Crystal record: CdZnSiO4 (P2/m)

CdZnSiO4 was built from CdZnSnO4 (P2/m; itself made from Cd2SnO4 by substitution) by replacing Sn by Si.

Method
Structure relaxed by r2SCAN in the program VASP. Also run on that structure: the hybrid HSE06 (VASP). Relaxed separately: PBEsol (VASP).

Computing times, on virtual CPUs of a shared Intel Xeon server
Method | k-points | One run
r2SCAN (VASP) | 5×8×3 | 3.1 min on 8 CPUs
PBEsol (VASP) | 5×8×3 | 4.6 min on 1 CPU
HSE06 (VASP) | 3×5×2 | 6.4 min on 16 CPUs
HSE06+BSE (VASP) | 5×9×3 | 29 min on 16 CPUs
One run is the wall time to compute the 14-atom cell from scratch, at fixed geometry with those k-points, plus any analysis of its bands, orbitals and charges, which differs between methods. The time of a method with +BSE in its name includes its semilocal bands and screening, but not the run whose gap it borrows.

Optical values are for the mean permittivity over polarisations, from direct transitions, broadened by 0.1 eV or more, and lack excitons, local fields and phonons. They have a k-mesh of their own (8×12×4), which can leave them a few per cent off. For HSE06 they come from the transitions of r2SCAN, all moved by the difference between the direct gaps, which can jump by a few tenths of an eV where that gap changes its k-point or its bands. The onset of absorption is not the band gap. In tests on known crystals, it was typically 23% too low in PBEsol and 8% too low in r2SCAN, but 9% too high with the hybrid HSE06. In tests on transparent crystals, the index at 589 nm was typically 11% too high in PBEsol and 6% too high in r2SCAN, and 3 or 4% off with the hybrid HSE06.

Structure
The crystal is monoclinic (P2/m). Its primitive cell in POSCAR format:
CdZnSiO4
1.0
5.1931 0 0.0728
0 2.8314 0
0.1359 0 9.529
O Zn Cd Si
8 2 2 2
Direct
0.1122 0 0.8222
0.8878 0 0.1778
0.6889 0 0.6539
0.3111 0 0.3461
0.307 0.5 0.5699
0.693 0.5 0.4301
0.2165 0.5 0.0354
0.7835 0.5 0.9646
0.0305 0.5 0.321
0.9695 0.5 0.679
0.463 0.5 0.817
0.537 0.5 0.183
0 0 0
0.5 0 0.5

Stability
At 0 K, the machine-learned potential MACE-MPA-0 finds no imaginary vibration in a supercell of 56 atoms.

Properties
Band gap (eV): r2SCAN gives 2.04, HSE06 gives 3.16, PBEsol gives 1.42
Formation energy (eV/atom): r2SCAN gives −1.996, PBEsol gives −1.865
Volume per atom (Å³): r2SCAN gives 10.01, PBEsol gives 10.01
Onset of strong absorption (10 per μm), in eV: r2SCAN gives 3.90, HSE06 gives 4.76, PBEsol gives 3.35
Reflectance at 589 nm (%): r2SCAN gives 12.1, HSE06 gives 10.2, PBEsol gives 15.5
Refractive index at 589 nm: r2SCAN gives 2.07, HSE06 gives 1.94, PBEsol gives 2.30

In r2SCAN the gap is direct; the valence edge is mainly O p; the conduction edge is mainly O s and Cd s. Excitons were added by the Bethe-Salpeter equation (HSE06+BSE, in VASP), on r2SCAN bands moved rigidly to the gap of HSE06. The equation's k-mesh and limited bands can put its refractive index 5% off, or 10% near the absorption edge. HSE06's gap is often 1 to 3 eV too narrow in a wide-gap crystal, and about 1 eV in a thin film, which puts the excitons too low by as much, and an index up to 15% too high. In HSE06+BSE, the mean refractive index at 589 nm is 2.07.